Relaxed structures: LaRhIn2

In LaRhIn2, every La atom was replaced by Y or Nd. Each began in the structure of LaRhIn2, and the atoms and the lattice relaxed within its symmetry.

LaRhIn2 (Cmcm), relaxed in PBEsol (our DFT code):
{"group": "Cmcm", "cell": {"a": 4.493, "b": 10.052, "c": 7.959}, "sites": [["In", "8f", 0, 0.3512, 0.5492], ["La", "4c", 0, 0.0623, 0.75], ["Rh", "4c", 0, 0.2037, 0.25]]}

LaRhIn2 (Cmcm), relaxed in HISS (our DFT code):
{"group": "Cmcm", "cell": {"a": 4.52, "b": 10.082, "c": 8.069}, "sites": [["In", "8f", 0, 0.3481, 0.55], ["La", "4c", 0, 0.0591, 0.75], ["Rh", "4c", 0, 0.2054, 0.25]]}

LaRhIn2 (Cmcm), relaxed in rev-vdW-DF2 (CP2K):
{"group": "Cmcm", "cell": {"a": 4.482, "b": 10.368, "c": 8.089}, "sites": [["In", "8f", 0, 0.3529, 0.5502], ["La", "4c", 0, 0.0656, 0.75], ["Rh", "4c", 0, 0.2124, 0.25]]}

YRhIn2 (Cmcm), relaxed in PBEsol (our DFT code):
{"group": "Cmcm", "cell": {"a": 4.334, "b": 10.066, "c": 7.734}, "sites": [["In", "8f", 0, 0.3571, 0.5506], ["Rh", "4c", 0, 0.2149, 0.25], ["Y", "4c", 0, 0.0689, 0.75]]}

YRhIn2 (Cmcm), relaxed in HSE06 (our DFT code):
{"group": "Cmcm", "cell": {"a": 4.286, "b": 10.066, "c": 8.017}, "sites": [["In", "8f", 0, 0.3544, 0.5496], ["Rh", "4c", 0, 0.2184, 0.25], ["Y", "4c", 0, 0.0659, 0.75]]}

YRhIn2 (Cmcm), relaxed in HISS (our DFT code):
{"group": "Cmcm", "cell": {"a": 4.28, "b": 10.026, "c": 7.999}, "sites": [["In", "8f", 0, 0.3538, 0.5496], ["Rh", "4c", 0, 0.2179, 0.25], ["Y", "4c", 0, 0.0654, 0.75]]}

YRhIn2 (Cmcm), relaxed in rev-vdW-DF2 (CP2K):
{"group": "Cmcm", "cell": {"a": 4.346, "b": 10.185, "c": 7.894}, "sites": [["In", "8f", 0, 0.3579, 0.5497], ["Rh", "4c", 0, 0.2163, 0.25], ["Y", "4c", 0, 0.0694, 0.75]]}

NdRhIn2 (Cmcm), spin-polarized, relaxed in PBEsol (our DFT code):
{"group": "Cmcm", "cell": {"a": 4.431, "b": 9.919, "c": 7.921}, "sites": [["In", "8f", 0, 0.3533, 0.5504], ["Nd", "4c", 0, 0.0654, 0.75], ["Rh", "4c", 0, 0.2081, 0.25]]}
